Relaxed structures: LaSb

Films of LaSb with (001) faces were cut to different thicknesses. Each has the bulk's composition, and bare surfaces. The in-plane lattice was held at the bulk's, and all atoms relaxed.

The (001) surface of LaSb (Fm-3m), 19.6 Å film, relaxed in PBE (VASP):
12
Lattice="4.6285 0 0 0 4.6285 0 0 0 29.3642" pbc="T T F"
Sb 0 0 6.454
La 2.314 2.314 6.602
La 0 0 9.764
Sb 2.314 2.314 9.783
Sb 0 0 13.035
La 2.314 2.314 13.053
La 0 0 16.312
Sb 2.314 2.314 16.329
Sb 0 0 19.582
La 2.314 2.314 19.6
La 0 0 22.762
Sb 2.314 2.314 22.91
